Relaxed structures: SrHfPb2O6

In SrHfPb2O6, every Pb atom was replaced by Ge or Sn. Each began in the structure of SrHfPb2O6, and the atoms and the lattice relaxed within its symmetry.

SrHfPb2O6 (F-43m), unstable to distortion according to a learned potential, relaxed in LDA (GPAW):
{"group": "F-43m", "cell": {"a": 8.245}, "sites": [["Hf", "4b", 0, 0, 0.5], ["O", "24f", 0, 0, 0.2542], ["Pb", "4a", 0, 0, 0], ["Pb", "4d", 0.25, 0.25, 0.75], ["Sr", "4c", 0.25, 0.25, 0.25]]}

SrHfGe2O6 (F-43m), unstable to distortion according to a learned potential, relaxed in PBEsol (our DFT code):
{"group": "F-43m", "cell": {"a": 7.831}, "sites": [["Ge", "4a", 0, 0, 0], ["Ge", "4d", 0.25, 0.25, 0.75], ["Hf", "4b", 0, 0, 0.5], ["O", "24f", 0, 0, 0.2397], ["Sr", "4c", 0.25, 0.25, 0.25]]}

SrHfGe2O6 (F-43m), unstable to distortion according to a learned potential, relaxed in r2SCAN (our DFT code):
{"group": "F-43m", "cell": {"a": 7.845}, "sites": [["Ge", "4a", 0, 0, 0], ["Ge", "4d", 0.25, 0.25, 0.75], ["Hf", "4b", 0, 0, 0.5], ["O", "24f", 0, 0, 0.2392], ["Sr", "4c", 0.25, 0.25, 0.25]]}

SrHfGe2O6 (F-43m), unstable to distortion according to a learned potential, relaxed in LDA (GPAW):
{"group": "F-43m", "cell": {"a": 7.772}, "sites": [["Ge", "4a", 0, 0, 0], ["Ge", "4d", 0.25, 0.25, 0.75], ["Hf", "4b", 0, 0, 0.5], ["O", "24f", 0, 0, 0.2399], ["Sr", "4c", 0.25, 0.25, 0.25]]}

SrHfGe2O6 (F-43m), unstable to distortion according to a learned potential, relaxed in r2SCAN+rVV10 (our DFT code):
{"group": "F-43m", "cell": {"a": 7.826}, "sites": [["Ge", "4a", 0, 0, 0], ["Ge", "4d", 0.25, 0.25, 0.75], ["Hf", "4b", 0, 0, 0.5], ["O", "24f", 0, 0, 0.2392], ["Sr", "4c", 0.25, 0.25, 0.25]]}

SrHfSn2O6 (F-43m), unstable to distortion according to a learned potential, relaxed in PBEsol (our DFT code):
{"group": "F-43m", "cell": {"a": 8.16}, "sites": [["Hf", "4b", 0, 0, 0.5], ["O", "24f", 0, 0, 0.2493], ["Sn", "4a", 0, 0, 0], ["Sn", "4d", 0.25, 0.25, 0.75], ["Sr", "4c", 0.25, 0.25, 0.25]]}

SrHfSn2O6 (F-43m), unstable to distortion according to a learned potential, relaxed in r2SCAN (our DFT code):
{"group": "F-43m", "cell": {"a": 8.176}, "sites": [["Hf", "4b", 0, 0, 0.5], ["O", "24f", 0, 0, 0.2488], ["Sn", "4a", 0, 0, 0], ["Sn", "4d", 0.25, 0.25, 0.75], ["Sr", "4c", 0.25, 0.25, 0.25]]}

SrHfSn2O6 (F-43m), unstable to distortion according to a learned potential, relaxed in LDA (GPAW):
{"group": "F-43m", "cell": {"a": 8.079}, "sites": [["Hf", "4b", 0, 0, 0.5], ["O", "24f", 0, 0, 0.2488], ["Sn", "4a", 0, 0, 0], ["Sn", "4d", 0.25, 0.25, 0.75], ["Sr", "4c", 0.25, 0.25, 0.25]]}

SrHfSn2O6 (F-43m), unstable to distortion according to a learned potential, relaxed in r2SCAN+rVV10 (our DFT code):
{"group": "F-43m", "cell": {"a": 8.154}, "sites": [["Hf", "4b", 0, 0, 0.5], ["O", "24f", 0, 0, 0.2488], ["Sn", "4a", 0, 0, 0], ["Sn", "4d", 0.25, 0.25, 0.75], ["Sr", "4c", 0.25, 0.25, 0.25]]}

SrHfGe2O6 (F-43m), held on the lattice of SrHfPb2O6, relaxed in HSE06 (our DFT code):
{"group": "F-43m", "cell": {"a": 8.332}, "sites": [["Ge", "4a", 0, 0, 0], ["Ge", "4d", 0.25, 0.25, 0.75], ["Hf", "4b", 0, 0, 0.5], ["O", "24f", 0, 0, 0.2403], ["Sr", "4c", 0.25, 0.25, 0.25]]}

SrHfGe2O6 (F-43m), held on the lattice of SrHfPb2O6, relaxed in PBEsol (our DFT code):
{"group": "F-43m", "cell": {"a": 8.33}, "sites": [["Ge", "4a", 0, 0, 0], ["Ge", "4d", 0.25, 0.25, 0.75], ["Hf", "4b", 0, 0, 0.5], ["O", "24f", 0, 0, 0.2413], ["Sr", "4c", 0.25, 0.25, 0.25]]}

SrHfGe2O6 (F-43m), held on the lattice of SrHfPb2O6, relaxed in r2SCAN (our DFT code):
{"group": "F-43m", "cell": {"a": 8.347}, "sites": [["Ge", "4a", 0, 0, 0], ["Ge", "4d", 0.25, 0.25, 0.75], ["Hf", "4b", 0, 0, 0.5], ["O", "24f", 0, 0, 0.2406], ["Sr", "4c", 0.25, 0.25, 0.25]]}

SrHfGe2O6 (F-43m), held on the lattice of SrHfPb2O6, relaxed in LDA (GPAW):
{"group": "F-43m", "cell": {"a": 8.245}, "sites": [["Ge", "4a", 0, 0, 0], ["Ge", "4d", 0.25, 0.25, 0.75], ["Hf", "4b", 0, 0, 0.5], ["O", "24f", 0, 0, 0.2411], ["Sr", "4c", 0.25, 0.25, 0.25]]}

SrHfGe2O6 (F-43m), held on the lattice of SrHfPb2O6, relaxed in r2SCAN+rVV10 (our DFT code):
{"group": "F-43m", "cell": {"a": 8.322}, "sites": [["Ge", "4a", 0, 0, 0], ["Ge", "4d", 0.25, 0.25, 0.75], ["Hf", "4b", 0, 0, 0.5], ["O", "24f", 0, 0, 0.2405], ["Sr", "4c", 0.25, 0.25, 0.25]]}
